Relaxed structures: Ta2O5

In Ta2O5, a fraction x of the Ta atoms was replaced by Nb. Every composition used one cell of 14 atoms with 4 of these sites, and the atoms and the lattice relaxed.

Ta3NbO10 (Pm), relaxed in PBEsol:
{"group": "Pm", "cell": {"a": 3.887, "b": 3.834, "c": 12.967, "beta": 90.05}, "sites": [["Nb", "1a", 0.951, 0, 0.8543], ["O", "1a", 0.0043, 0, 0.6847], ["O", "1a", 0.0044, 0, 0.3147], ["O", "1a", 0.4882, 0, 0.8501], ["O", "1a", 0.4907, 0, 0.1481], ["O", "1a", 0.9939, 0, 0.9997], ["O", "1b", 0.009, 0.5, 0.5003], ["O", "1b", 0.5117, 0.5, 0.3504], ["O", "1b", 0.5135, 0.5, 0.6495], ["O", "1b", 0.9978, 0.5, 0.8148], ["O", "1b", 0.9981, 0.5, 0.185], ["Ta", "1a", 0.9699, 0, 0.1467], ["Ta", "1b", 0.0321, 0.5, 0.3545], ["Ta", "1b", 0.0354, 0.5, 0.6472]]}

TaNb3O10 (Pm), relaxed in PBEsol:
{"group": "Pm", "cell": {"a": 3.928, "b": 3.825, "c": 12.917, "beta": 90.02}, "sites": [["Nb", "1a", 0.0582, 0, 0.8544], ["Nb", "1a", 0.0599, 0, 0.1472], ["Nb", "1b", 0.9391, 0.5, 0.3539], ["O", "1a", 0.0099, 0, 0.0002], ["O", "1a", 0.514, 0, 0.8512], ["O", "1a", 0.5154, 0, 0.149], ["O", "1a", 0.9941, 0, 0.6847], ["O", "1a", 0.9948, 0, 0.315], ["O", "1b", 0.0039, 0.5, 0.8146], ["O", "1b", 0.0041, 0.5, 0.1845], ["O", "1b", 0.4833, 0.5, 0.3498], ["O", "1b", 0.4834, 0.5, 0.6487], ["O", "1b", 0.9874, 0.5, 0.4997], ["Ta", "1b", 0.9523, 0.5, 0.647]]}
